Sn4Ge2STe5 (P3m1)

The starting structure is that of Sn2GeTe3 (P-3m1), with 1/6 of the Te replaced by S in one ordered arrangement.

The geometry is from r2SCAN (VASP, 500 eV cutoff) under symmetry constraints. Single-point runs followed with the hybrid HSE06 (VASP). Values from PBEsol (VASP) and the machine-learned potential MACE-MPA-0 follow a separate relaxation.

Computing times, on virtual CPUs of a shared Intel Xeon server
Method | k-points | One run
r2SCAN (VASP) | 9×9×2 | not given
r2SCAN (GPAW) | 9×9×2 | 5.1 min on 8 CPUs
PBEsol (VASP) | 9×9×2 | not given
TASK (GPAW) | 9×9×2 | 5.2 min on 4 CPUs
Hartree-Fock (VASP) | 5×5×1 | not given
HSE06 (VASP) | 8×8×2 | not given
MACE-MPA-0 | n/a | under 1 s on 1 CPU
One run is the wall time to compute the 12-atom cell from scratch, at fixed geometry with those k-points, plus any analysis of its bands, orbitals and charges, which differs between methods. HSE06 (VASP) takes its exact exchange from every second k-point along each axis.

Spin-orbit coupling is left out of the properties listed below, though the crystal holds Te. The formation energy's elemental references include the S8 molecule.

Band gap (eV): r2SCAN gives 0.37, HSE06 gives 0.50, PBEsol gives 0.14
Formation energy (eV/atom): r2SCAN gives −0.188, PBEsol gives −0.233, MACE-MPA-0 gives −0.241
Volume per atom (Å³): r2SCAN gives 29.90, PBEsol gives 28.09, MACE-MPA-0 gives 30.33
Bulk modulus (GPa): MACE-MPA-0 gives 22
Harmonic-mean electron mass (m_e): r2SCAN gives 0.276

In r2SCAN the gap is indirect; the valence edge is mainly Te p and Sn s; the conduction edge is mainly Sn p and Te s. Hartree-Fock typically makes a semiconductor's gap 5.9 eV too wide. Hartree-Fock in the program VASP disagrees on the band gap, giving 3.77 eV.

At 0 K, MACE-MPA-0 finds no imaginary vibration in a supercell of 48 atoms.

Trigonal, P3m1 (No. 156), with a = 4.319 Å, c = 22.217 Å
S 1a (0, 0, 0.3390)
Ge 1b (1/3, 2/3, 0.2552), 1b (1/3, 2/3, 0.7397)
Sn 1c (2/3, 1/3, 0.3934), 1a (0, 0, 0.0867), 1c (2/3, 1/3, 0.9075), 1a (0, 0, 0.5723)
Te 1c (2/3, 1/3, 0.1907), 1b (1/3, 2/3, 0.0111), 1c (2/3, 1/3, 0.6756), 1a (0, 0, 0.8320), 1b (1/3, 2/3, 0.4967)